Relaxed structures: ZrV2

One point defect at a time was put into ZrV2: V vacancy; Zr-on-V antisite; Zr vacancy. The perfect cell has 24 atoms. Its lattice was held, and the atoms relaxed.

ZrV2 (Fd-3m), relaxed in vdW-DF-cx (Quantum ESPRESSO):
{"group": "Fd-3m", "origin": 2, "cell": {"a": 7.261}, "sites": [["V", "16c", 0, 0, 0], ["Zr", "8b", 0.125, 0.125, 0.625]]}

A neutral V vacancy in ZrV2 (Fd-3m), 24-atom cell, relaxed in r2SCAN (VASP):
{"group": "R-3m", "cell": {"a": 10.374, "c": 12.706}, "sites": [["V", "9d", 0, 0.5, 0.5], ["V", "18f", 0, 0.2531, 0], ["V", "18h", 0.0834, 0.1668, 0.6552], ["Zr", "6c", 0, 0, 0.1284], ["Zr", "18h", 0.012, 0.506, 0.8771]]}

A neutral Zr vacancy in ZrV2 (Fd-3m), 24-atom cell, relaxed in vdW-DF-cx (Quantum ESPRESSO):
{"group": "P-43m", "cell": {"a": 7.261}, "sites": [["V", "4e", 0.3761, 0.3761, 0.6239], ["V", "12i", 0.1355, 0.1355, 0.603], ["Zr", "3c", 0, 0.5, 0.5], ["Zr", "4e", 0.2335, 0.2335, 0.2335]]}
